Computed properties of GaFeN8 (P-1)

This crystal was built from FeN4 (P-1) by replacing 50% of the Fe by Ga in an ordered pattern.

How was it computed?
We optimised the atoms and lattice with plane-wave r2SCAN in our DFT code, keeping the symmetry. For comparison we relaxed it with PBEsol (our DFT code) and the machine-learned potential SevenNet-l3i5.

Computing times, on virtual CPUs of a shared AMD EPYC server
Method | k-points | One run
r2SCAN (our DFT code) | 8×7×7 | 89 s on 1 CPU
PBEsol (our DFT code) | 8×7×7 | 64 s on 1 CPU
TM (VASP) | 8×7×7 | not given
LAK (VASP) | 8×7×7 | not given
SevenNet-l3i5 | n/a | under 1 s on 1 CPU
PBEsol+DMFT (w2dynamics) | 10×8×8 | not given
One run is the wall time to compute the 10-atom cell from scratch, at fixed geometry with those k-points, plus any analysis of its bands, orbitals and charges, which differs between methods. DMFT's k-points and times are for primitive cells, which can have fewer atoms, and one run covers its bands and all the iterations of its loop.

A machine-learned potential finds that this structure, once disturbed, distorts and gains at least 7 meV per atom. The properties listed below are for a state with no moment on Fe. The density of states is a broadened average over interpolated bands, and can be 20% or more from the value at the Fermi level itself.

Where are the atoms?
data_GaFeN8
_symmetry_space_group_name_H-M 'P-1'
_symmetry_Int_Tables_number 2
_cell_length_a 3.957
_cell_length_b 4.651
_cell_length_c 4.748
_cell_angle_alpha 74.23
_cell_angle_beta 70.77
_cell_angle_gamma 86.46
loop_
_atom_site_label
_atom_site_fract_x
_atom_site_fract_y
_atom_site_fract_z
N1 0.2579 0.1102 0.2506
N2 0.2554 0.3958 0.2561
N3 0.5022 0.0556 0.6308
N4 0.0042 0.4517 0.8579
Ga1 0 0 0
Fe1 0.5 0.5 0.5

What is known of its stability?
At 0 K, r2SCAN finds no imaginary vibration at the zone centre, though SevenNet-l3i5 finds it unstable against strain. In r2SCAN it is unstable against its elements.

What does the calculation predict?
Property | r2SCAN | PBEsol | SevenNet-l3i5
Formation energy (eV/atom) | 0.581 | 0.399 | 0.626
Volume per atom (Å³) | 7.94 | 7.82 | 7.63
Bulk modulus (GPa) | n/a | 229 | n/a
Density of states within 0.4 eV of E_F (states/eV per atom) | 0.21 | 0.23 | n/a

It has no band gap in r2SCAN, and the states at the Fermi level are mainly N p and Fe d. In VASP, PBEsol gives a formation energy of 0.350 eV/atom (while in our DFT code it gives 0.399 eV/atom). Dynamical mean-field theory (PBEsol+DMFT in w2dynamics; U = 7.2 eV and J = 0.82 eV on Fe d; a static U of 6 eV on N p) describes the paramagnet at 600 K. Such results depend on U and J, and some true Mott insulators stay metals. The paramagnet is a Fermi liquid. It has a mass enhancement of 1.2 and no large unscreened d moment.